Relaxed structures: SnSiGe2

In SnSiGe2, one Si atom in 8 was replaced by Co or Sb. All runs used one cell of 32 atoms, in which the atoms and the lattice relaxed.

Co substituting for Si in SnSiGe2 (Amm2), 1 in 8, relaxed in r2SCAN:
32
Lattice="0 -8.2379 0.0036 8.2376 -4.1215 5.7916 -8.2376 4.1164 5.7881" pbc="T T T"
Ge 0.05 -4.089 1.38
Sn 0.048 -8.258 1.506
Sn -2.08 -4.126 2.901
Ge -2.079 0.003 3.037
Sn 2.059 -3.939 3.093
Ge 2.059 -8.431 3.22
Si -2.059 -6.26 4.393
Si 2.059 -6.278 4.376
Si 6.178 -6.26 4.393
Si -6.178 -1.975 4.357
Si -2.173 -1.981 4.384
Si -6.178 1.981 4.383
Co 2.059 -1.975 4.617
Ge 4.159 -10.231 5.526
Ge -0.04 -1.993 5.522
Ge 0.009 -6.262 5.71
Ge 4.11 -6.262 5.71
Ge -4.121 1.986 5.714
Ge -8.165 -1.978 5.76
Ge -4.191 -1.978 5.76
Ge 0.002 -0.056 7.048
Ge 4.117 -8.294 7.052
Sn 0 -4.078 7.179
Sn 4.119 -4.078 7.179
Ge -4.168 0.028 7.168
Sn -4.167 -4.142 7.294
Sn 2.059 -8.256 8.669
Sn -2.039 -0.01 8.689
Ge -2.04 -4.118 8.828
Ge 2.059 -4.104 8.799
Si -1.946 -6.102 10.176
Ge 0.002 -2.135 11.505

Co substituting for Si in SnSiGe2 (Amm2), 1 in 8, relaxed in PBEsol:
32
Lattice="0 -8.2155 0.0052 8.2208 -4.1114 5.7783 -8.2208 4.1041 5.7731" pbc="T T T"
Ge 0.063 -4.073 1.388
Sn 0.063 -8.236 1.515
Sn -2.077 -4.118 2.889
Ge -2.073 0.002 3.027
Sn 2.055 -3.908 3.115
Ge 2.055 -8.435 3.247
Si -6.166 -1.974 4.34
Si 2.055 -6.259 4.351
Si -2.048 -6.24 4.39
Si 6.158 -6.24 4.39
Si -2.188 -1.981 4.377
Si -6.166 1.979 4.376
Co 2.055 -1.979 4.627
Ge 4.147 -10.207 5.471
Ge -0.036 -1.991 5.466
Ge 0.019 -6.243 5.695
Ge 4.092 -6.243 5.695
Ge -4.109 1.984 5.698
Ge -8.137 -1.975 5.754
Ge -4.194 -1.975 5.754
Ge 4.107 -8.285 7.028
Ge 0.003 -0.069 7.023
Sn -0.001 -4.054 7.155
Sn 4.111 -4.054 7.155
Ge -4.173 0.031 7.161
Sn -4.173 -4.132 7.288
Sn 2.055 -8.24 8.647
Sn -2.033 -0.014 8.662
Ge -2.037 -4.109 8.805
Ge 2.055 -4.091 8.777
Si -1.922 -6.092 10.156
Ge -0.001 -2.127 11.476

Co substituting for Si in SnSiGe2 (Amm2), 1 in 8, relaxed in r2SCAN+rVV10:
32
Lattice="0 -8.2099 0.004 8.209 -4.1077 5.7689 -8.209 4.1021 5.7649" pbc="T T T"
Ge 0.053 -4.072 1.378
Sn 0.051 -8.231 1.504
Sn -2.075 -4.113 2.887
Ge -2.073 0.003 3.024
Sn 2.052 -3.918 3.089
Ge 2.052 -8.412 3.215
Si -6.157 -1.969 4.338
Si 2.052 -6.257 4.354
Si -2.052 -6.237 4.376
Si 6.156 -6.237 4.376
Si -2.175 -1.976 4.366
Si -6.157 1.976 4.366
Co 2.052 -1.971 4.615
Ge 4.152 -10.198 5.496
Ge -0.048 -1.988 5.492
Ge 0.01 -6.24 5.687
Ge 4.094 -6.24 5.687
Ge -8.132 -1.972 5.743
Ge -4.181 -1.972 5.743
Ge -4.106 1.981 5.691
Ge 4.102 -8.27 7.019
Ge 0.003 -0.06 7.015
Sn 0 -4.061 7.147
Sn 4.104 -4.061 7.147
Ge -4.157 0.03 7.143
Sn -4.155 -4.129 7.269
Sn 2.052 -8.23 8.633
Sn -2.03 -0.011 8.652
Ge -2.031 -4.104 8.793
Ge 2.052 -4.089 8.763
Si -1.929 -6.083 10.135
Ge 0.002 -2.126 11.46

Sb substituting for Si in SnSiGe2 (Amm2), 1 in 8, relaxed in r2SCAN:
32
Lattice="0 -8.3496 0.0014 8.3221 -4.1758 5.8909 -8.3221 4.1738 5.8895" pbc="T T T"
Ge -0.04 -4.184 1.314
Sn -0.039 0.013 1.439
Sn 2.081 -4.337 2.83
Ge 2.081 -8.203 2.975
Sn -2.063 -4.172 2.988
Ge -2.063 -0.002 3.114
Si 6.269 -10.354 4.46
Si -2.086 -6.344 4.467
Si 2.081 -6.341 4.496
Si 6.247 -6.344 4.467
Si -6.242 -2.005 4.457
Si -2.108 -2.004 4.459
Sb 2.081 -2.028 4.478
Si -6.242 2.005 4.464
Ge -0.016 -6.337 5.806
Ge 4.177 -6.337 5.806
Ge -4.167 -2.012 5.773
Ge -4.165 2.013 5.795
Ge 4.343 -10.363 5.948
Ge -0.182 -2.013 5.947
Ge -4.121 -0.01 7.204
Ge -0.015 -8.312 7.286
Ge 4.176 -8.312 7.286
Sn -4.122 -4.163 7.33
Sn -0.014 -4.215 7.412
Sn 4.175 -4.215 7.412
Sn 2.081 -8.354 8.868
Sn -2.098 0.002 8.877
Ge -2.098 -4.177 9.005
Ge 2.081 -4.173 8.995
Ge 0.006 -6.188 11.664
Ge 0.004 -2.163 11.686

Sb substituting for Si in SnSiGe2 (Amm2), 1 in 8, relaxed in PBEsol:
32
Lattice="0 -8.3393 0.0018 8.3031 -4.1709 5.8751 -8.3031 4.1683 5.8733" pbc="T T T"
Ge -0.043 -4.178 1.309
Sn -0.041 0.013 1.433
Sn 2.076 -4.335 2.822
Ge 2.076 -8.191 2.966
Sn -2.059 -4.168 2.982
Ge -2.059 -0.001 3.107
Si 6.254 -10.345 4.447
Si -6.227 -2.006 4.445
Si -2.102 -2.005 4.445
Si -2.083 -6.333 4.455
Si 2.076 -6.331 4.487
Si 6.234 -6.333 4.455
Sb 2.076 -2.029 4.465
Si -6.227 2.006 4.452
Ge -0.017 -6.327 5.788
Ge 4.169 -6.327 5.788
Ge -4.158 -2.012 5.757
Ge -4.156 2.014 5.778
Ge 4.331 -10.353 5.935
Ge -0.179 -2.014 5.934
Ge -4.108 -0.009 7.183
Ge -0.013 -8.3 7.267
Ge 4.164 -8.3 7.267
Sn -4.11 -4.157 7.308
Sn -0.012 -4.213 7.392
Sn 4.164 -4.213 7.392
Sn 2.076 -8.344 8.849
Sn -2.092 0 8.856
Ge -2.093 -4.172 8.982
Ge 2.076 -4.168 8.974
Ge 0.006 -6.183 11.632
Ge 0.005 -2.157 11.653

Sb substituting for Si in SnSiGe2 (Amm2), 1 in 8, relaxed in r2SCAN+rVV10:
32
Lattice="0 -8.3223 0.0017 8.2958 -4.1624 5.8592 -8.2958 4.16 5.8575" pbc="T T T"
Ge -0.041 -4.17 1.308
Sn -0.039 0.013 1.429
Sn 2.074 -4.324 2.816
Ge 2.074 -8.175 2.958
Sn -2.056 -4.158 2.973
Ge -2.056 -0.002 3.096
Si 6.248 -10.321 4.437
Si -2.08 -6.323 4.444
Si 6.228 -6.323 4.444
Si -6.222 -2 4.435
Si -2.1 -1.998 4.435
Si -6.222 1.999 4.441
Si 2.074 -6.32 4.474
Sb 2.074 -2.023 4.456
Ge -4.154 -2.006 5.74
Ge -0.016 -6.316 5.774
Ge 4.164 -6.316 5.774
Ge -4.153 2.007 5.764
Ge 4.33 -10.33 5.917
Ge -0.182 -2.007 5.916
Ge -0.015 -8.285 7.247
Ge 4.162 -8.285 7.247
Ge -4.107 -0.01 7.165
Sn -4.109 -4.149 7.289
Sn -0.014 -4.201 7.371
Sn 4.161 -4.201 7.371
Sn 2.074 -8.327 8.821
Sn -2.092 0.002 8.83
Ge 2.074 -4.16 8.946
Ge -2.092 -4.164 8.956
Ge 0.006 -6.169 11.6
Ge 0.005 -2.156 11.623
